Crystal record: Zr2V2CN3 (Pm)

This crystal was modelled from Nb2V2CN3 (Pm; itself made from NbN by substitution) by replacing Nb by Zr.

We optimised the atoms and lattice with plane-wave r2SCAN in our DFT code, keeping the symmetry. We then ran the hybrid HSE06 (our DFT code) on the result. For comparison we relaxed it with PBEsol (our DFT code) and the machine-learned potential PET-MAD-S 1.6.

Computing times, on virtual CPUs of a shared Intel Xeon server
Method | k-points | One run
r2SCAN (our DFT code) | 8×13×8 | 2.2 min on 2 CPUs
r2SCAN (VASP) | 8×13×8 | not given
PBEsol (our DFT code) | 8×13×8 | 3.1 min on 1 CPU
r2SCAN+rVV10 (our DFT code) | 8×13×8 | 3.3 min on 1 CPU
HSE06 (our DFT code) | 7×11×7 | 2.7 min on 6 CPUs
HISS (our DFT code) | 7×11×7 | 7.2 min on 6 CPUs
PET-MAD-S 1.6 | n/a | under 1 s on 1 CPU
PBEsol+DMFT (w2dynamics) | 12×8×8 | not given
One run is the wall time to compute the 8-atom cell from scratch, at fixed geometry with those k-points, plus any analysis of its bands, orbitals and charges, which differs between methods. DMFT's k-points and times are for primitive cells, which can have fewer atoms, and one run covers its bands and all the iterations of its loop.

The formation energy's elemental references include diamond-cubic C. HSE06 tends to make a metal's bands too wide and its moments too large, so a GGA is often nearer to measurement. The density of states is a broadened average over interpolated bands, and can be 20% or more from the value at the Fermi level itself.

Property | Method and value
Formation energy (eV/atom) | r2SCAN gives −1.327, PBEsol gives −1.296, PET-MAD-S 1.6 gives −1.354
Volume per atom (Å³) | r2SCAN gives 10.57, PBEsol gives 10.29, PET-MAD-S 1.6 gives 10.59
Bulk modulus (GPa) | PBEsol gives 267, PET-MAD-S 1.6 gives 217
Density of states at E_F (states/eV per atom) | r2SCAN gives 0.35, HSE06 gives 0.21, PBEsol gives 0.37
Shear modulus (GPa) | PBEsol gives 168, PET-MAD-S 1.6 gives 137
Debye temperature from elasticity (K) | PBEsol gives 752, PET-MAD-S 1.6 gives 684

It has no band gap in r2SCAN, and the states at the Fermi level are mainly V d. It has none in HSE06 or HISS either. Dynamical mean-field theory (PBEsol+DMFT in w2dynamics; U = 5.8 eV and J = 0.64 eV on V d; a static U of 6 eV on N p) describes the paramagnet at 600 K. Such results depend on U and J, and some true Mott insulators stay metals. The paramagnet is a Fermi liquid. It has a mass enhancement of 1.4 and no large unscreened d moment.

At 0 K, PBEsol finds an imaginary vibration in a supercell of 128 atoms, which may only come from too few k-points.

The crystal is monoclinic (Pm). Its primitive cell in POSCAR format:
Zr2V2CN3
1.0
5.4696 0 -0.0475
0 3.0958 0
-1.8676 0 5.0092
C N V Zr
1 3 2 2
Direct
0.0047 0.5 0.5135
0.9974 0 0.9877
0.4821 0.5 0.9809
0.5168 0 0.5223
0.2174 0 0.7503
0.779 0.5 0.7391
0.2561 0.5 0.2688
0.7465 0 0.2374